Crystal record: Cd3PbSeTe3 (P3m1)

This crystal was derived from Cd3HgSeTe3 (P3m1; itself made from CdTe by substitution) by replacing Hg by Pb.

VASP relaxed the cell in PBEsol, with PBE PAW potentials (Se, Cd, Te, Pb_d), a 450 eV cutoff, Gaussian smearing of 0.02 eV. That geometry also served for G0W0@HSE06 (VASP). A copy was also relaxed with the machine-learned potential PET-OMat-S.

Computing times, on virtual CPUs of a shared Intel Xeon server
Method | k-points | One run
PBEsol (VASP) | 6×6×2 | 92 s on 1 CPU
MVS (VASP) | 6×6×2 | 4.5 min on 2 CPUs
r2SCAN0 (VASP) | 4×4×1 | 2.6 min on 12 CPUs
HSE06 (VASP) | 4×4×1 | 2.2 min on 8 CPUs
G0W0@HSE06 (VASP) | 4×4×1 | 46 min on 16 CPUs
evGW0@r2SCAN (VASP) | 3×3×1 | 30 min on 16 CPUs
PET-OMat-S | n/a | under 1 s on 1 CPU
One run is the wall time to compute the 8-atom cell from scratch, at fixed geometry with those k-points, plus any analysis of its bands, orbitals and charges, which differs between methods. Semilocal runs correct the energies, forces and stresses of r2SCAN0 (VASP) and HSE06 (VASP) for a coarse k-mesh, and a single run's time leaves them out.

A machine-learned potential finds that this structure, once disturbed, distorts and gains at least 36 meV per atom. The G0W0@HSE06 gap is rough, as its basis and k-mesh aren't fully converged. Spin-orbit coupling is left out of the properties listed below, though the crystal holds Pb and Te.

The crystal is trigonal (P3m1). Its primitive cell in POSCAR format:
Cd3PbSeTe3
1.0
4.5192 0 0
-2.2596 3.9137 0
0 0 15.8766
Se Cd Te Pb
1 3 3 1
Direct
0 0 0.9304
0.6667 0.3333 0.9713
0.6667 0.3333 0.5227
0 0 0.7618
0.6667 0.3333 0.1518
0 0 0.4594
0.6667 0.3333 0.7015
0 0 0.251

Property | PBEsol | G0W0@HSE06 | PET-OMat-S
Band gap (eV) | 0.56 | 1.58 | n/a
Formation energy (eV/atom) | −0.326 | n/a | −0.421
Volume per atom (Å³) | 35.10 | n/a | 37.25
Harmonic-mean electron mass (m_e) | 0.323 | n/a | n/a

In PBEsol the gap is nearly direct; the valence edge is mainly Te p; the conduction edge is mainly Cd s and Te p. The self-consistent evGW0@r2SCAN in the program VASP gives a band gap of 1.53 eV. r2SCAN0 typically makes a semiconductor's gap 0.7 eV too wide. The hybrid r2SCAN0 in the program VASP disagrees on the band gap, giving 2.10 eV.

At 0 K, PBEsol finds a vibration that is very soft or unstable.